Computed properties of Sc3ZnGa2 (P4/mmm)

This crystal was derived from Sc3PdGa2 (P4/mmm) by replacing Pd by Zn.

The geometry is from r2SCAN (our DFT code, 500 eV cutoff) under symmetry constraints. Values from PBEsol (our DFT code) follow a separate relaxation.

Computing times, on virtual CPUs of a shared AMD EPYC server
Method | k-points | One run
r2SCAN (our DFT code) | 12×12×4 | 40 s on 1 CPU
PBEsol (our DFT code) | 12×12×4 | 25 s on 1 CPU
MS2 (GPAW) | 12×12×4 | not given
HSE06 (our DFT code) | 10×10×3 | 40 s on 4 CPUs
One run is the wall time to compute the 6-atom cell from scratch, at fixed geometry with those k-points, plus any analysis of its bands, orbitals and charges, which differs between methods.

The plasma energy is the unscreened one, from the bands' slopes on the Fermi surface, which was sampled on a fine grid of its own, and not on the k-mesh. It is not the plasmon's energy, which is shifted by transitions between bands. Among metals that have been measured, Drude fits to optical data mostly come within 10% of such values for simple and noble metals. They are up to about 40% lower for transition metals and their compounds, and lower still for strongly correlated ones. The mean over directions is a root mean square. The resistivity is only the part that phonons cause in a perfect, ordered crystal, by the Boltzmann equation with harmonic phonons and no thermal expansion. In tests, half of 74 compounds measured 1.1 to 2 times r2SCAN's value, or 1.2 to 2.1 times PBEsol's, in part from their defects. A quarter measured more, carbides often several times as much, and a few about a third less than was computed. The mean over directions is the inverse of the mean conductivity, and is near a polycrystal's value.

Property | r2SCAN | PBEsol
Formation energy (eV/atom) | −0.595 | −0.572
Volume per atom (Å³) | 18.55 | 18.05
Resistivity from phonons at 300 K (mean over directions), in μΩ cm | 24.1 | 27.5
Drude plasma energy (mean over directions), in eV | 3.25 | 3.19

It has no band gap in r2SCAN, and the states at the Fermi level are mainly Sc d. It has none in HSE06 either.

At 0 K, r2SCAN finds no imaginary vibration in a supercell of 192 atoms.

The crystal is tetragonal, P4/mmm (No. 123), with a = 3.317 Å, c = 10.116 Å. Its sites are Sc 1a (0, 0, 0), 2g (0, 0, 0.3369); Ga 2h (1/2, 1/2, 0.1717); Zn 1d (1/2, 1/2, 1/2).